Relaxed structures from a DFT study of Pt on Ti's site in TiO2 (P42/mnm)

They can include metastable forms and reference structures, such as a clean host or a free molecule. Learned potentials proposed many of the starting structures, and made any amorphous part.

A periodic cell (O52PtTi25), relaxed in r2SCAN:
78
Lattice="9.1927 0 -2.9531 0 4.5963 -8.8593 4.5963 9.1927 0" pbc="T T T"
O 8.273 5.513 -10.286
Ti 6.889 6.892 -10.345
O 10.102 8.299 -10.33
O 8.301 10.089 -10.336
Ti 11.485 11.49 -10.324
O 10.086 12.887 -10.33
Ti 4.601 4.606 -8.858
O 1.4 5.996 -8.861
O 5.993 6 -8.855
O 10.591 5.997 -8.857
O 3.191 7.781 -8.86
O 7.797 7.796 -8.855
Ti 4.593 9.193 -8.865
Ti 9.19 9.184 -8.856
O 5.988 10.594 -8.86
O 10.589 10.593 -8.852
O 7.791 12.396 -8.861
O 12.388 12.388 -8.855
Pt 4.599 13.786 -8.857
Ti 9.196 4.594 -8.831
O 5.497 3.698 -7.384
O 3.702 5.497 -7.376
O 8.293 5.497 -7.373
Ti 2.303 6.891 -7.37
Ti 6.899 6.899 -7.383
O 5.496 8.295 -7.39
O 10.097 8.292 -7.381
O 3.693 10.086 -7.385
O 8.294 10.088 -7.382
O 12.893 10.092 -7.39
Ti 6.908 11.488 -7.386
Ti 11.493 11.491 -7.38
O 0.916 3.676 -7.332
O 3.205 3.195 -5.905
O 7.798 3.2 -5.907
Ti 4.6 4.597 -5.905
Ti 9.189 4.593 -5.892
O 5.997 5.995 -5.904
O 10.589 5.995 -5.908
O 3.203 7.795 -5.904
O 7.796 7.795 -5.906
Ti 4.598 9.2 -5.92
Ti 9.201 9.194 -5.906
O 5.995 10.591 -5.904
O 10.588 10.593 -5.907
O 12.876 10.112 -4.478
Ti 2.305 2.293 -4.435
Ti 6.889 2.301 -4.425
O 0.899 3.697 -4.422
O 5.5 3.7 -4.428
O 10.1 3.703 -4.428
O 3.696 5.496 -4.43
O 8.297 5.495 -4.421
Ti 2.305 6.895 -4.428
Ti 6.898 6.894 -4.43
Ti 11.488 6.891 -4.443
O 5.499 8.293 -4.439
O 10.091 8.292 -4.434
O 8.296 10.092 -4.428
O 1.405 1.4 -2.957
O 6.002 1.392 -2.952
O 3.203 3.196 -2.959
O 7.806 3.194 -2.953
Ti 4.606 4.604 -2.954
O 5.996 5.993 -2.956
O 10.601 6.007 -2.952
O 3.2 7.791 -2.955
O 7.8 7.79 -2.956
O 12.391 7.794 -2.952
Ti 4.608 9.191 -2.976
Ti 9.188 9.179 -2.952
Ti 9.202 4.588 -2.946
O 3.706 0.902 -1.482
Ti 2.31 2.303 -1.491
O 5.493 3.699 -1.476
O 3.692 5.49 -1.481
Ti 6.904 6.883 -1.466
O 5.519 8.275 -1.527

A periodic cell (O52PtTi25, charge +2, atomic moments summing to 1.8 μB), relaxed in r2SCAN:
78
Lattice="9.1927 0 -2.9531 0 4.5963 -8.8593 4.5963 9.1927 0" pbc="T T T"
O 8.3 5.496 -10.321
Ti 6.86 6.93 -10.34
O 10.106 8.294 -10.331
O 8.302 10.087 -10.328
Ti 11.455 11.48 -10.295
O 10.088 12.886 -10.336
Ti 4.605 4.614 -8.861
O 1.379 5.969 -8.86
O 6.012 5.985 -8.863
O 10.589 5.99 -8.867
O 3.187 7.775 -8.864
O 7.809 7.783 -8.863
Ti 4.572 9.208 -8.882
O 5.984 10.599 -8.86
O 10.597 10.592 -8.85
O 7.789 12.398 -8.863
O 12.394 12.4 -8.863
Ti 9.193 9.162 -8.842
Ti 9.19 4.597 -8.75
O 0.896 3.703 -7.369
O 5.497 3.689 -7.378
O 3.708 5.502 -7.388
O 8.293 5.496 -7.356
Ti 2.33 6.91 -7.355
Ti 6.883 6.905 -7.376
O 5.496 8.295 -7.4
O 10.099 8.29 -7.379
O 3.688 10.088 -7.395
O 8.301 10.087 -7.381
O 12.892 10.096 -7.401
Ti 6.936 11.474 -7.405
Ti 11.485 11.508 -7.363
Ti 4.611 9.215 -5.961
O 3.183 3.209 -5.916
O 7.808 3.185 -5.891
Ti 4.595 4.607 -5.914
Ti 9.182 4.575 -5.851
O 5.996 5.995 -5.905
O 10.594 5.998 -5.906
O 3.2 7.792 -5.906
O 7.798 7.794 -5.907
Ti 9.204 9.182 -5.898
O 5.985 10.604 -5.921
O 10.61 10.58 -5.896
Ti 2.313 2.279 -4.45
Ti 11.464 6.875 -4.456
O 5.501 8.292 -4.456
Ti 6.858 2.313 -4.406
O 0.901 3.692 -4.41
O 5.492 3.701 -4.43
O 10.105 3.701 -4.417
O 3.694 5.499 -4.433
O 8.297 5.494 -4.411
Ti 2.303 6.894 -4.428
Ti 6.914 6.885 -4.437
O 10.085 8.287 -4.423
O 8.296 10.1 -4.434
O 12.896 10.086 -4.445
Ti 4.609 9.19 -3.062
Pt 9.192 0.002 -2.952
O 3.196 3.197 -2.961
O 7.809 3.189 -2.951
Ti 4.602 4.627 -2.969
O 12.414 7.819 -2.952
O 1.399 1.388 -2.948
O 6.004 1.391 -2.949
Ti 9.221 4.576 -2.929
O 5.985 6.006 -2.949
O 10.607 6.014 -2.947
O 3.205 7.798 -2.946
O 7.78 7.804 -2.948
Ti 9.186 9.172 -2.949
O 3.705 0.903 -1.475
Ti 2.339 2.309 -1.517
O 5.491 3.701 -1.483
O 3.687 5.495 -1.481
Ti 6.933 6.853 -1.471
O 5.492 8.293 -1.489

A periodic cell (O52PtTi25, charge -2), relaxed in r2SCAN:
78
Lattice="9.1927 0 -2.9531 0 4.5963 -8.8593 4.5963 9.1927 0" pbc="T T T"
Ti 11.487 11.479 -10.361
O 8.266 5.529 -10.252
Ti 6.887 6.895 -10.343
O 10.088 8.288 -10.32
O 8.285 10.079 -10.323
O 10.082 12.887 -10.319
Pt 0.013 4.599 -8.854
Ti 4.614 4.604 -8.853
Ti 9.218 4.612 -8.868
O 1.494 6.066 -8.851
Ti 9.22 9.179 -8.86
O 5.981 6.009 -8.842
O 10.602 5.999 -8.839
O 7.791 7.801 -8.842
O 3.245 7.863 -8.843
Ti 4.624 9.202 -8.842
O 6.003 10.619 -8.848
O 10.564 10.578 -8.821
O 7.799 12.405 -8.847
O 12.389 12.4 -8.842
O 5.501 3.707 -7.375
O 3.713 5.507 -7.366
O 8.283 5.497 -7.361
Ti 2.317 6.902 -7.407
Ti 6.927 6.897 -7.373
O 5.516 8.313 -7.373
O 10.092 8.289 -7.37
O 3.712 10.108 -7.365
O 8.289 10.082 -7.37
O 12.898 10.109 -7.385
Ti 6.922 11.477 -7.356
Ti 11.515 11.5 -7.424
O 0.932 3.668 -7.301
O 3.222 3.203 -5.889
O 7.786 3.202 -5.908
Ti 4.59 4.583 -5.9
Ti 9.21 4.607 -5.904
O 5.996 6.006 -5.897
O 10.575 5.98 -5.93
O 3.222 7.819 -5.87
O 7.803 7.794 -5.899
Ti 4.584 9.183 -5.897
Ti 9.214 9.208 -5.894
O 6.014 10.596 -5.885
O 10.579 10.595 -5.904
O 12.867 10.129 -4.49
Ti 2.278 2.296 -4.387
Ti 6.887 2.313 -4.447
O 0.902 3.689 -4.407
O 5.511 3.717 -4.425
O 10.088 3.693 -4.431
O 3.708 5.511 -4.427
O 8.28 5.488 -4.423
Ti 2.304 6.896 -4.417
Ti 6.873 6.897 -4.43
Ti 11.483 6.895 -4.392
O 5.516 8.304 -4.432
O 10.085 8.291 -4.428
O 8.299 10.091 -4.42
O 1.411 1.4 -2.952
O 3.235 3.22 -2.974
Ti 9.168 4.607 -2.952
O 10.556 5.936 -2.951
O 6.01 5.998 -2.954
O 3.197 7.801 -2.958
O 7.818 7.79 -2.952
O 6.001 1.392 -2.947
O 7.797 3.181 -2.947
Ti 4.578 4.609 -2.938
O 12.306 7.735 -2.945
Ti 4.587 9.19 -2.938
Ti 9.177 9.201 -2.941
O 3.716 0.912 -1.474
O 5.516 3.721 -1.471
O 3.711 5.511 -1.476
Ti 6.903 6.911 -1.464
O 5.53 8.27 -1.543
Ti 2.304 2.33 -1.436

A periodic cell (O52PtTi25, charge -1, atomic moments summing to 0.9 μB), relaxed in r2SCAN:
78
Lattice="9.1927 0 -2.9531 0 4.5963 -8.8593 4.5963 9.1927 0" pbc="T T T"
O 8.268 5.518 -10.27
Ti 6.895 6.891 -10.345
O 10.091 8.291 -10.329
O 8.288 10.08 -10.334
Ti 11.492 11.488 -10.348
O 10.085 12.885 -10.329
Ti 4.605 4.603 -8.859
O 1.455 6.04 -8.857
O 5.984 6.001 -8.852
O 10.597 5.997 -8.852
O 3.223 7.824 -8.857
O 7.791 7.795 -8.853
Ti 4.597 9.187 -8.865
Ti 9.198 9.191 -8.856
O 5.994 10.607 -8.859
O 7.79 12.398 -8.858
Pt 4.6 13.786 -8.859
Ti 9.198 4.598 -8.842
O 10.576 10.581 -8.842
O 12.385 12.389 -8.85
O 5.496 3.7 -7.386
O 3.705 5.5 -7.377
O 8.288 5.495 -7.372
Ti 2.303 6.895 -7.387
Ti 6.905 6.9 -7.383
O 5.507 8.303 -7.385
O 10.091 8.289 -7.379
O 3.702 10.096 -7.378
O 8.289 10.082 -7.379
O 12.893 10.097 -7.392
Ti 6.901 11.487 -7.376
Ti 11.495 11.489 -7.399
O 0.922 3.67 -7.317
O 3.213 3.196 -5.902
O 7.789 3.199 -5.914
Ti 4.596 4.592 -5.907
Ti 9.198 4.597 -5.896
O 5.996 5.998 -5.906
O 10.582 5.984 -5.922
O 3.211 7.805 -5.889
O 7.798 7.79 -5.906
Ti 4.593 9.195 -5.916
Ti 9.204 9.197 -5.905
O 6.005 10.59 -5.898
O 10.581 10.592 -5.909
O 12.871 10.118 -4.494
Ti 2.302 2.298 -4.415
Ti 6.895 2.301 -4.436
O 0.901 3.692 -4.419
O 5.504 3.706 -4.432
O 10.091 3.693 -4.432
O 3.702 5.499 -4.433
O 8.286 5.486 -4.427
Ti 2.304 6.894 -4.429
Ti 6.89 6.891 -4.431
Ti 11.49 6.891 -4.424
O 5.506 8.294 -4.439
O 10.088 8.288 -4.434
O 8.298 10.089 -4.427
O 1.408 1.4 -2.962
O 6.003 1.391 -2.953
O 3.217 3.207 -2.969
O 7.799 3.18 -2.953
Ti 4.596 4.596 -2.955
O 6.001 5.993 -2.958
O 10.569 5.965 -2.955
O 12.337 7.748 -2.954
O 3.196 7.791 -2.96
O 7.809 7.787 -2.959
Ti 4.601 9.19 -2.967
Ti 9.186 9.184 -2.952
Ti 9.196 4.598 -2.946
O 3.708 0.903 -1.482
Ti 2.301 2.301 -1.464
O 5.504 3.709 -1.478
O 3.702 5.498 -1.484
Ti 6.898 6.891 -1.467
O 5.525 8.27 -1.542

A periodic cell (O52PtTi25, charge +1, atomic moments summing to 0.9 μB), relaxed in r2SCAN:
78
Lattice="9.1927 0 -2.9531 0 4.5963 -8.8593 4.5963 9.1927 0" pbc="T T T"
O 8.281 5.51 -10.301
Ti 6.884 6.899 -10.342
O 10.1 8.292 -10.332
O 8.302 10.089 -10.333
Ti 11.463 11.478 -10.301
O 10.092 12.888 -10.332
Pt 0.001 4.596 -8.858
Ti 4.606 4.614 -8.858
O 1.381 5.974 -8.861
O 5.995 5.996 -8.855
O 10.592 5.991 -8.859
O 3.187 7.775 -8.861
O 7.798 7.793 -8.854
Ti 4.586 9.194 -8.875
Ti 9.183 9.172 -8.852
O 5.989 10.595 -8.86
O 10.593 10.592 -8.851
O 7.789 12.398 -8.864
O 12.393 12.392 -8.855
Ti 9.186 4.598 -8.792
O 0.908 3.688 -7.357
O 5.496 3.694 -7.383
O 3.696 5.496 -7.382
O 8.293 5.496 -7.366
Ti 2.32 6.906 -7.352
Ti 6.888 6.906 -7.379
O 5.493 8.296 -7.39
O 10.096 8.291 -7.382
O 3.693 10.093 -7.392
O 8.297 10.091 -7.382
O 12.892 10.093 -7.392
Ti 6.921 11.483 -7.4
Ti 11.488 11.5 -7.365
O 3.197 3.202 -5.91
O 7.803 3.191 -5.9
Ti 4.597 4.599 -5.907
Ti 9.185 4.577 -5.875
O 5.996 5.994 -5.905
O 10.593 5.993 -5.906
O 3.2 7.796 -5.906
O 7.797 7.794 -5.906
Ti 4.605 9.215 -5.937
Ti 9.203 9.19 -5.905
O 5.99 10.598 -5.911
O 10.596 10.587 -5.902
Ti 11.473 6.879 -4.459
O 12.885 10.101 -4.455
Ti 2.309 2.287 -4.448
Ti 6.874 2.305 -4.412
O 0.901 3.695 -4.419
O 5.496 3.697 -4.43
O 10.1 3.696 -4.42
O 3.697 5.498 -4.43
O 8.3 5.493 -4.421
Ti 2.304 6.894 -4.429
Ti 6.908 6.885 -4.435
O 5.5 8.293 -4.445
O 10.097 8.293 -4.43
O 8.297 10.095 -4.429
O 1.401 1.396 -2.956
O 3.2 3.197 -2.96
O 7.804 3.193 -2.952
Ti 4.612 4.616 -2.958
O 5.995 5.996 -2.958
O 10.607 6.014 -2.951
O 3.201 7.798 -2.954
O 7.797 7.793 -2.956
O 12.412 7.814 -2.95
Ti 4.614 9.188 -3.018
Ti 9.185 9.172 -2.952
O 6.004 1.391 -2.949
Ti 9.208 4.59 -2.936
O 3.701 0.9 -1.48
Ti 2.33 2.312 -1.513
O 5.491 3.7 -1.478
O 3.694 5.497 -1.479
Ti 6.908 6.881 -1.469
O 5.512 8.278 -1.51

A periodic cell (O52PtTi25, charge -2), relaxed in r2SCAN:
78
Lattice="9.1927 0 -2.9531 0 4.5963 -8.8593 4.5963 9.1927 0" pbc="T T T"
O 8.335 10.054 -10.362
Ti 6.871 6.919 -10.346
O 10.098 8.265 -10.336
Ti 11.5 11.481 -10.344
O 10.114 12.904 -10.324
O 8.137 5.65 -10.012
Ti 4.642 4.617 -8.859
Ti 9.17 4.616 -8.912
O 1.44 6.013 -8.87
O 10.603 5.986 -8.856
O 3.212 7.8 -8.864
Ti 9.203 9.162 -8.877
O 6.011 10.588 -8.867
O 10.589 10.588 -8.856
O 7.794 12.38 -8.871
O 12.4 12.379 -8.857
O 5.897 6.051 -8.808
O 7.744 7.888 -8.808
Ti 4.605 9.181 -8.831
O 5.502 3.693 -7.391
O 3.685 5.475 -7.37
O 8.285 5.503 -7.35
Ti 2.298 6.873 -7.388
Ti 6.92 6.901 -7.377
O 5.488 8.307 -7.375
O 10.096 8.282 -7.388
O 3.694 10.1 -7.383
O 8.315 10.103 -7.377
O 12.892 10.088 -7.393
Ti 6.907 11.494 -7.398
Ti 11.517 11.47 -7.392
O 0.926 3.668 -7.327
O 3.212 3.19 -5.905
O 7.799 3.193 -5.923
Ti 4.593 4.576 -5.91
Ti 9.199 4.586 -5.938
O 5.998 5.985 -5.911
O 10.601 5.983 -5.922
O 3.202 7.797 -5.906
O 7.806 7.791 -5.914
Ti 4.596 9.193 -5.874
Ti 9.193 9.218 -5.912
O 6.001 10.588 -5.904
O 10.59 10.589 -5.922
O 5.488 3.673 -4.45
O 8.319 5.469 -4.45
O 5.52 8.276 -4.478
O 10.122 8.303 -4.458
O 12.87 10.117 -4.503
Ti 2.278 2.317 -4.431
Ti 6.871 2.302 -4.424
O 0.911 3.691 -4.43
O 10.109 3.68 -4.443
O 3.703 5.498 -4.441
Ti 2.301 6.896 -4.432
Ti 6.875 6.886 -4.447
Ti 11.496 6.911 -4.435
O 8.301 10.083 -4.434
O 1.406 1.397 -2.969
O 6.008 1.398 -2.953
O 3.215 3.191 -2.971
O 7.793 3.189 -2.958
Ti 9.202 4.598 -2.989
O 6.059 5.886 -3.021
O 10.593 5.978 -2.963
O 7.91 7.726 -3.019
O 3.201 7.792 -2.973
O 12.361 7.768 -2.957
Ti 9.172 9.154 -2.968
Ti 4.598 4.625 -2.942
Ti 4.626 9.173 -2.893
O 5.671 8.118 -1.823
O 3.693 0.874 -1.503
Ti 2.312 2.292 -1.479
O 5.467 3.722 -1.464
O 3.707 5.512 -1.491
Ti 6.941 6.862 -1.482
Pt 4.601 9.191 -0.015

A periodic cell (O128PtTi63), relaxed in r2SCAN:
192
Lattice="-9.1927 -9.1927 0 9.1927 -9.1927 0 0 -9.1927 11.8124" pbc="T T T"
Ti 0.003 -13.792 0
O -3.197 -12.393 -0.001
O 1.4 -12.392 0
O -6 -10.587 0.001
O -1.398 -10.593 0
O 3.198 -10.594 0
Ti -4.595 -9.19 -0.001
Ti 0 -9.194 0
Ti 4.595 -9.199 -0.001
O -7.787 -7.788 0
O -3.197 -7.794 -0.001
O 1.398 -7.796 -0.001
O -6.001 -6.003 0
O -1.399 -5.996 -0.001
O 3.198 -5.996 -0.001
Ti -4.596 -4.598 -0.001
Ti -0.003 -4.596 -0.001
Ti 4.597 -4.598 0
O 1.394 -3.194 0
O -1.406 -1.407 -0.001
Pt 0.002 -0.004 0.001
O -0.917 -17.47 1.529
Ti -2.304 -16.084 1.472
Ti 2.302 -16.087 1.49
O -3.699 -14.687 1.476
O 0.902 -14.686 1.48
O -5.494 -12.892 1.475
O -0.901 -12.892 1.475
O 3.697 -12.892 1.475
Ti -6.886 -11.498 1.475
Ti -2.298 -11.493 1.475
Ti 2.298 -11.493 1.478
Ti 6.891 -11.496 1.489
O -8.275 -10.112 1.532
O -3.697 -10.095 1.474
O 0.901 -10.094 1.474
O 5.492 -10.096 1.479
O -5.492 -8.293 1.479
O -0.9 -8.294 1.474
O 3.698 -8.293 1.474
Ti -2.297 -6.895 1.476
Ti 2.298 -6.895 1.474
O -3.696 -5.496 1.475
O 0.902 -5.496 1.474
O -0.901 -3.703 1.479
Ti 0.001 -9.194 2.948
O 1.399 -7.795 2.95
Ti -0.001 -18.389 2.979
O -3.2 -16.984 2.958
O 1.401 -16.986 2.957
O -1.401 -15.186 2.959
O 3.2 -15.188 2.959
Ti -4.595 -13.791 2.953
Ti -0.002 -13.792 2.953
Ti 4.596 -13.791 2.953
O -7.791 -12.395 2.959
O -3.198 -12.392 2.951
O 1.398 -12.392 2.953
O 5.994 -12.393 2.958
O -5.992 -10.596 2.958
O -1.398 -10.592 2.95
O 3.198 -10.592 2.953
O 7.791 -10.597 2.958
Ti -4.596 -9.196 2.953
Ti 4.597 -9.192 2.953
O -3.198 -7.795 2.951
O -1.398 -5.997 2.952
O 3.199 -5.995 2.951
Ti 0.003 -4.596 2.952
O 0.9 -19.288 4.44
O -0.902 -17.486 4.441
O 3.696 -17.488 4.43
Ti -2.3 -16.085 4.431
Ti 2.298 -16.089 4.436
O -3.697 -14.688 4.431
O 0.9 -14.691 4.43
O 5.497 -14.69 4.428
O -5.495 -12.891 4.431
O -0.9 -12.889 4.43
O 3.697 -12.891 4.429
O 8.293 -12.89 4.43
Ti -6.891 -11.496 4.433
Ti -2.298 -11.492 4.426
Ti 2.299 -11.493 4.429
Ti 6.895 -11.492 4.436
O -3.694 -10.093 4.429
O 0.901 -10.093 4.424
O 5.497 -10.093 4.43
O -0.899 -8.294 4.423
O 3.694 -8.295 4.43
Ti -2.298 -6.895 4.428
Ti 2.298 -6.895 4.425
O 0.9 -5.5 4.43
O -1.399 -19.785 5.91
Ti -0.002 -18.386 5.917
O -3.2 -16.987 5.907
O 1.398 -16.989 5.91
O -5.995 -15.188 5.903
O -1.399 -15.187 5.909
O 3.198 -15.189 5.908
Ti -4.596 -13.789 5.907
Ti 0 -13.79 5.906
Ti 4.597 -13.791 5.904
O -7.793 -12.393 5.908
O -3.198 -12.391 5.903
O 1.399 -12.393 5.903
O 5.995 -12.393 5.908
O -5.993 -10.593 5.909
O -1.397 -10.591 5.901
O 3.2 -10.594 5.904
Ti -4.596 -9.194 5.905
Ti 0.001 -9.193 5.895
Ti 4.596 -9.194 5.906
O -3.199 -7.795 5.902
O 1.399 -7.795 5.901
O -1.399 -5.995 5.903
Ti 0 -4.598 5.905
O -0.899 -22.081 7.381
Ti -2.298 -20.685 7.385
Ti 2.299 -20.685 7.384
O -3.694 -19.286 7.382
O 0.9 -19.287 7.387
O -5.497 -17.487 7.382
O -0.9 -17.487 7.388
O 3.694 -17.487 7.382
Ti -6.895 -16.089 7.375
Ti -2.299 -16.088 7.383
Ti 2.298 -16.089 7.385
Ti 6.893 -16.087 7.379
O -8.293 -14.69 7.381
O -3.697 -14.689 7.383
O 0.9 -14.692 7.381
O 5.496 -14.69 7.38
O -5.496 -12.891 7.383
O -0.9 -12.889 7.382
O 3.698 -12.892 7.381
Ti -2.297 -11.49 7.375
Ti 2.302 -11.495 7.381
O -3.696 -10.093 7.381
O 0.902 -10.095 7.37
O -0.9 -8.293 7.37
Ti 0.005 -9.194 8.833
Ti -0.002 -22.983 8.858
O -3.198 -21.585 8.86
O 1.398 -21.584 8.859
O -1.398 -19.786 8.862
O 3.198 -19.785 8.86
Ti -4.598 -18.389 8.859
Ti 0 -18.387 8.864
Ti 4.597 -18.384 8.858
O -7.792 -16.984 8.854
O -3.198 -16.988 8.859
O 1.398 -16.988 8.861
O 5.992 -16.985 8.853
O -5.994 -15.188 8.854
O -1.398 -15.189 8.859
O 3.198 -15.188 8.86
O 7.791 -15.186 8.853
Ti -4.595 -13.789 8.858
Ti 0.002 -13.789 8.859
Ti 4.597 -13.791 8.857
O -3.199 -12.392 8.852
O 1.402 -12.395 8.853
O -1.401 -10.595 8.854
O 3.201 -10.596 8.854
O 0.902 -23.878 10.332
O -0.901 -22.084 10.337
O 3.696 -22.084 10.336
Ti -2.298 -20.685 10.337
Ti 2.298 -20.685 10.335
O -3.698 -19.288 10.337
O 0.9 -19.287 10.337
O 5.492 -19.288 10.332
O -5.492 -17.485 10.332
O -0.901 -17.487 10.337
O 3.698 -17.485 10.337
O 8.276 -17.47 10.281
Ti -6.89 -16.083 10.322
Ti -2.298 -16.088 10.334
Ti 2.298 -16.088 10.336
Ti 6.889 -16.082 10.336
O -3.697 -14.689 10.335
O 0.902 -14.689 10.337
O 5.495 -14.688 10.335
O -0.902 -12.895 10.332
O 3.699 -12.893 10.335
Ti -2.302 -11.494 10.32
Ti 2.305 -11.501 10.341
O 0.918 -10.111 10.281
O -1.392 -24.388 11.811
O 6.001 -16.994 11.811
O -3.191 -12.385 11.811

A periodic cell (O128PtTi63, charge +2, atomic moments summing to 1.8 μB), relaxed in r2SCAN:
192
Lattice="-9.1927 -9.1927 0 9.1927 -9.1927 0 0 -9.1927 11.8124" pbc="T T T"
O -1.39 -15.203 0
Ti 0.009 -13.791 0.001
O -3.203 -12.397 0
O 1.4 -12.393 0
O -6.007 -10.583 0
O -1.399 -10.593 0.001
O 3.199 -10.594 0
Ti 0 -9.193 0
Ti 4.592 -9.203 0.001
O -7.818 -7.817 0
O -3.199 -7.793 0
O 6.008 -7.804 0
O -6.009 -6.011 0.001
O -1.4 -5.994 -0.001
O 3.203 -5.99 0
Ti -4.596 -4.597 0
Ti -0.01 -4.596 -0.001
Ti 4.596 -4.597 0
O -3.184 -3.183 -0.001
O 1.39 -3.186 0
O -1.377 -1.376 0
O -0.895 -17.491 1.49
Ti -2.333 -16.053 1.471
Ti 2.323 -16.068 1.515
O -3.699 -14.688 1.476
O 0.905 -14.695 1.475
O -5.496 -12.891 1.476
O -0.903 -12.897 1.476
O 3.699 -12.892 1.474
Ti -6.859 -11.523 1.469
Ti -2.298 -11.493 1.472
Ti 2.3 -11.494 1.477
Ti 6.87 -11.514 1.515
O -8.299 -10.087 1.493
O -3.703 -10.096 1.475
O 0.901 -10.094 1.471
O 5.501 -10.098 1.475
O -5.501 -8.289 1.474
O -0.9 -8.293 1.472
O 3.702 -8.29 1.475
Ti -2.299 -6.892 1.477
Ti 2.297 -6.894 1.469
O -3.698 -5.494 1.473
O 0.902 -5.491 1.475
O -0.905 -3.693 1.475
O -3.182 -16.995 2.947
O 1.388 -16.996 2.947
O -1.39 -15.205 2.947
Ti 4.597 -13.79 2.945
O -7.803 -12.374 2.948
O -3.204 -12.396 2.949
O -6.012 -10.584 2.948
O -1.399 -10.593 2.948
O 7.804 -10.581 2.945
Ti 0.001 -9.194 2.926
O 1.399 -7.794 2.947
O 3.201 -5.991 2.949
O 3.196 -15.192 2.959
Ti -4.599 -13.79 2.974
Ti 0.003 -13.791 2.952
O 1.4 -12.394 2.951
O 5.998 -12.388 2.959
O 3.2 -10.594 2.951
Ti -4.596 -9.191 2.951
Ti 4.596 -9.195 2.953
O -3.202 -7.793 2.95
O -1.4 -5.992 2.951
Ti -0.001 -4.594 2.951
Ti 0 -18.384 3.066
O 3.69 -17.487 4.43
Ti -2.309 -16.077 4.433
O -3.698 -14.689 4.431
O 0.9 -14.695 4.431
O 5.495 -14.686 4.424
O -5.498 -12.891 4.431
O -0.904 -12.895 4.425
O 3.699 -12.892 4.424
O 8.293 -12.884 4.431
Ti -6.887 -11.501 4.434
Ti -2.304 -11.497 4.412
Ti 2.303 -11.496 4.427
O -3.702 -10.096 4.425
O 0.9 -10.094 4.417
O 5.502 -10.093 4.431
O -0.9 -8.294 4.416
O 3.7 -8.29 4.425
Ti -2.302 -6.891 4.427
Ti 2.3 -6.891 4.411
O 0.903 -5.492 4.425
O 0.902 -19.287 4.452
O -0.903 -17.483 4.452
Ti 2.289 -16.099 4.458
Ti 6.908 -11.48 4.457
Ti -0.001 -9.194 5.847
O -1.396 -19.782 5.917
O -3.199 -16.986 5.907
O 1.397 -16.989 5.918
O -5.997 -15.19 5.908
O -1.401 -15.188 5.908
O 3.198 -15.188 5.904
Ti -4.599 -13.79 5.925
Ti 0 -13.789 5.906
Ti 4.598 -13.789 5.887
O -7.794 -12.391 5.909
O -3.198 -12.391 5.907
O 1.4 -12.391 5.904
O 5.996 -12.389 5.904
O -5.995 -10.594 5.909
O -1.398 -10.59 5.894
O 3.198 -10.594 5.904
Ti -4.597 -9.193 5.906
Ti 4.596 -9.193 5.906
O -3.198 -7.793 5.903
O 1.395 -7.796 5.895
O -1.399 -5.995 5.904
Ti 0 -4.597 5.906
Ti 0 -18.384 5.965
O -0.903 -22.087 7.388
Ti -2.301 -20.688 7.401
Ti 2.302 -20.688 7.385
O -3.701 -19.289 7.387
O 0.899 -19.285 7.396
O -5.503 -17.486 7.382
O -0.901 -17.486 7.395
O 3.701 -17.483 7.387
Ti -6.908 -16.099 7.355
Ti -2.304 -16.083 7.385
Ti 2.303 -16.083 7.4
Ti 6.886 -16.079 7.378
O -8.293 -14.695 7.382
O -3.7 -14.687 7.388
O 0.903 -14.684 7.387
O 5.497 -14.688 7.381
O -5.495 -12.893 7.388
O -0.901 -12.884 7.381
O 3.698 -12.89 7.381
Ti -2.289 -11.48 7.354
Ti 2.309 -11.502 7.379
O -3.691 -10.092 7.382
O 0.902 -10.096 7.36
O -0.902 -8.292 7.36
Ti 0 -9.195 8.746
Ti 4.599 -13.789 8.838
Ti 0.001 -22.984 8.861
O -3.201 -21.588 8.863
O 1.399 -21.587 8.861
O -1.4 -19.785 8.865
O 3.201 -19.787 8.862
Ti -4.598 -18.384 8.859
Ti -0.002 -18.386 8.886
Ti 4.595 -18.388 8.861
O -7.805 -16.997 8.867
O -3.201 -16.985 8.861
O 1.399 -16.986 8.864
O 6.011 -16.995 8.864
O -5.999 -15.191 8.853
O -1.401 -15.185 8.861
O 3.204 -15.183 8.863
O 7.802 -15.205 8.864
Ti -4.597 -13.789 8.867
Ti -0.004 -13.789 8.86
O -3.197 -12.387 8.853
O 1.39 -12.375 8.864
O -1.39 -10.583 8.865
O 3.182 -10.585 8.865
O 0.904 -23.887 10.338
O -0.903 -22.089 10.338
O 3.698 -22.085 10.339
Ti -2.298 -20.686 10.343
Ti 2.298 -20.687 10.335
O -3.702 -19.289 10.337
O 0.9 -19.286 10.34
O 5.501 -19.29 10.338
O -5.501 -17.481 10.337
O -0.901 -17.486 10.341
O 3.702 -17.483 10.338
O 8.298 -17.492 10.323
Ti -6.871 -16.065 10.297
Ti -2.301 -16.085 10.335
Ti 2.298 -16.086 10.34
Ti 6.858 -16.055 10.342
O -3.7 -14.687 10.338
O 0.903 -14.683 10.336
O 5.495 -14.688 10.336
O -0.906 -12.885 10.337
O 3.699 -12.892 10.336
Ti -2.323 -11.511 10.298
Ti 2.332 -11.528 10.342
O 0.895 -10.089 10.317
Ti -4.593 -18.377 11.811
O 1.398 -16.987 11.811
Pt 0.005 -9.2 11.81
